Relaxed structures: Sr3V2O8

In Sr3V2O8, one Sr atom in 6 (6-fold site) was replaced by Ce or Er. All runs used one cell of 26 atoms, in which the atoms and the lattice relaxed.

Ce substituting for Sr (6-fold site) in Sr3V2O8 (R-3m), 1 in 6, spin-polarized, relaxed in PBEsol (VASP):
{"group": "R-3m", "cell": {"a": 5.579, "c": 39.857}, "sites": [["Ce", "3a", 0, 0, 0], ["O", "6c", 0, 0, 0.1605], ["O", "6c", 0, 0, 0.3409], ["O", "18h", 0.0004, 0.5002, 0.1154], ["O", "18h", 0.01, 0.505, 0.618], ["Sr", "3b", 0, 0, 0.5], ["Sr", "6c", 0, 0, 0.1003], ["Sr", "6c", 0, 0, 0.3996], ["V", "6c", 0, 0, 0.2031], ["V", "6c", 0, 0, 0.2981]]}
